Relaxed structures: LaZrCu

Films of LaZrCu with (001) faces were cut to different thicknesses. Each has the bulk's composition, and bare surfaces. Indices refer to the conventional cell of the ordered crystal (Cmcm). The in-plane lattice was held at the bulk's, and all atoms relaxed.

LaZrCu (Cmcm), relaxed in PBEsol:
{"group": "Cmcm", "cell": {"a": 3.371, "b": 16.072, "c": 4.938}, "sites": [["Cu", "4c", 0, 0.3914, 0.75], ["La", "4c", 0, 0.071, 0.75], ["Zr", "4c", 0, 0.2384, 0.25]]}

LaZrCu (Cmcm), relaxed in r2SCAN+D3(BJ):
{"group": "Cmcm", "cell": {"a": 3.42, "b": 16.104, "c": 5.009}, "sites": [["Cu", "4c", 0, 0.3934, 0.75], ["La", "4c", 0, 0.0721, 0.75], ["Zr", "4c", 0, 0.2343, 0.25]]}

The (001) surface of LaZrCu (Cmcm), 4.9 Å film, relaxed in r2SCAN:
6
Lattice="8.297 -0.0243 0 -0.7089 3.3801 0 0 0 15.4695" pbc="T T F"
La 6.304 3.086 6.305
Zr 3.568 0.748 6.595
Cu 1.041 1.983 6.877
Cu 6.547 1.373 8.592
Zr 4.02 2.607 8.874
La 1.284 0.269 9.164

The (001) surface of LaZrCu (Cmcm), 4.9 Å film, relaxed in PBEsol:
6
Lattice="8.2107 0.0002 0 -0.6918 3.2985 0 0 0 15.4695" pbc="T T F"
La 6.292 3.041 6.353
Zr 3.593 0.753 6.593
Cu 1.077 1.948 6.829
Cu 6.442 1.351 8.64
Zr 3.926 2.545 8.876
La 1.227 0.257 9.116

The (001) surface of LaZrCu (Cmcm), 4.9 Å film, relaxed in r2SCAN+D3(BJ):
6
Lattice="8.23 -0.0213 0 -0.7021 3.3474 0 0 0 15.4695" pbc="T T F"
La 6.244 3.057 6.257
Zr 3.508 0.736 6.599
Cu 0.97 1.951 6.906
Cu 6.558 1.375 8.564
Zr 4.02 2.59 8.871
La 1.284 0.269 9.212

The (001) surface of LaZrCu (Cmcm), 7.4 Å film, relaxed in r2SCAN:
9
Lattice="8.297 -0.0243 0 -0.7089 3.3801 0 0 0 17.9389" pbc="T T F"
Zr 3.787 0.794 6.46
La 6.395 3.106 6.492
Cu 1.333 2.044 6.656
La 1.253 0.263 8.969
Cu 6.261 1.313 8.969
Zr 3.839 2.57 8.969
Cu 1.333 2.044 11.282
La 6.395 3.106 11.447
Zr 3.787 0.794 11.479

The (001) surface of LaZrCu (Cmcm), 7.4 Å film, relaxed in PBEsol:
9
Lattice="8.2107 0.0002 0 -0.6918 3.2985 0 0 0 17.9389" pbc="T T F"
Zr 3.831 0.803 6.525
La 6.352 3.054 6.551
Cu 1.35 2.005 6.694
La 1.158 0.243 8.969
Cu 6.134 1.287 8.969
Zr 3.714 2.501 8.969
Cu 1.35 2.005 11.245
Zr 3.831 0.803 11.414
La 6.352 3.054 11.388

The (001) surface of LaZrCu (Cmcm), 7.4 Å film, relaxed in r2SCAN+D3(BJ):
9
Lattice="8.23 -0.0213 0 -0.7021 3.3474 0 0 0 17.9389" pbc="T T F"
Zr 3.759 0.788 6.455
La 6.357 3.081 6.477
Cu 1.305 2.021 6.653
La 1.231 0.258 8.969
Cu 6.227 1.306 8.969
Zr 3.809 2.546 8.969
Cu 1.305 2.021 11.286
Zr 3.759 0.788 11.484
La 6.357 3.081 11.462

The (001) surface of LaZrCu (Cmcm), 9.9 Å film, relaxed in r2SCAN:
12
Lattice="8.297 -0.0243 0 -0.7089 3.3801 0 0 0 20.4084" pbc="T T F"
La 6.45 3.117 6.346
Zr 3.606 0.756 6.429
Cu 1.209 2.018 6.747
Cu 6.293 1.32 8.712
Zr 3.869 2.576 8.822
La 1.235 0.259 9.119
La 6.353 3.097 11.289
Zr 3.719 0.78 11.586
Cu 1.295 2.036 11.697
Cu 6.379 1.338 13.662
Zr 3.982 2.599 13.98
La 1.138 0.239 14.062

The (001) surface of LaZrCu (Cmcm), 9.9 Å film, relaxed in PBEsol:
12
Lattice="8.2107 0.0002 0 -0.6918 3.2985 0 0 0 20.4084" pbc="T T F"
Zr 3.672 0.77 6.513
La 6.365 3.057 6.464
Cu 1.237 1.981 6.782
Cu 6.142 1.288 8.806
Zr 3.716 2.501 8.903
La 1.151 0.241 9.112
La 6.368 3.057 11.296
Zr 3.802 0.797 11.505
Cu 1.377 2.011 11.602
Cu 6.282 1.317 13.626
La 1.154 0.242 13.944
Zr 3.847 2.529 13.896

The (001) surface of LaZrCu (Cmcm), 9.9 Å film, relaxed in r2SCAN+D3(BJ):
12
Lattice="8.23 -0.0213 0 -0.7021 3.3474 0 0 0 20.4084" pbc="T T F"
La 6.413 3.092 6.321
Zr 3.584 0.752 6.428
Cu 1.189 1.997 6.757
Cu 6.264 1.314 8.697
Zr 3.839 2.552 8.826
La 1.215 0.255 9.133
La 6.313 3.071 11.275
Zr 3.689 0.774 11.582
Cu 1.264 2.012 11.711
Cu 6.339 1.329 13.651
Zr 3.944 2.574 13.98
La 1.115 0.234 14.087

The (001) surface of LaZrCu (Cmcm), 12.3 Å film, relaxed in r2SCAN:
15
Lattice="8.297 -0.0243 0 -0.7089 3.3801 0 0 0 22.8779" pbc="T T F"
Zr 3.674 0.771 6.408
La 6.447 3.116 6.387
Cu 1.265 2.03 6.685
Cu 6.284 1.318 8.824
Zr 3.881 2.578 8.851
La 1.214 0.255 9.024
Zr 3.806 0.798 11.439
Cu 1.417 2.062 11.439
La 6.394 3.105 11.439
La 1.214 0.255 13.854
Zr 3.881 2.578 14.026
Cu 6.284 1.318 14.054
Cu 1.265 2.03 16.193
Zr 3.674 0.771 16.47
La 6.447 3.116 16.491

The (001) surface of LaZrCu (Cmcm), 12.3 Å film, relaxed in PBEsol:
15
Lattice="8.2107 0.0002 0 -0.6918 3.2985 0 0 0 22.8779" pbc="T T F"
Zr 3.73 0.782 6.507
La 6.396 3.063 6.517
Cu 1.291 1.992 6.747
Cu 6.164 1.293 8.903
Zr 3.754 2.509 8.924
La 1.158 0.243 9.052
Zr 3.833 0.804 11.439
Cu 1.429 2.021 11.439
La 6.382 3.06 11.439
La 1.158 0.243 13.826
Cu 6.164 1.293 13.975
Zr 3.754 2.509 13.954
Cu 1.291 1.992 16.131
Zr 3.73 0.782 16.371
La 6.396 3.063 16.361

The (001) surface of LaZrCu (Cmcm), 12.3 Å film, relaxed in r2SCAN+D3(BJ):
15
Lattice="8.23 -0.0213 0 -0.7021 3.3474 0 0 0 22.8779" pbc="T T F"
Zr 3.651 0.766 6.416
La 6.408 3.091 6.395
Cu 1.245 2.008 6.704
Cu 6.235 1.308 8.842
Zr 3.834 2.551 8.862
La 1.187 0.249 9.041
Zr 3.796 0.796 11.439
Cu 1.409 2.043 11.439
La 6.368 3.083 11.439
La 1.187 0.249 13.837
Cu 6.235 1.308 14.036
Zr 3.834 2.551 14.016
Cu 1.245 2.008 16.174
Zr 3.651 0.766 16.462
La 6.408 3.091 16.483
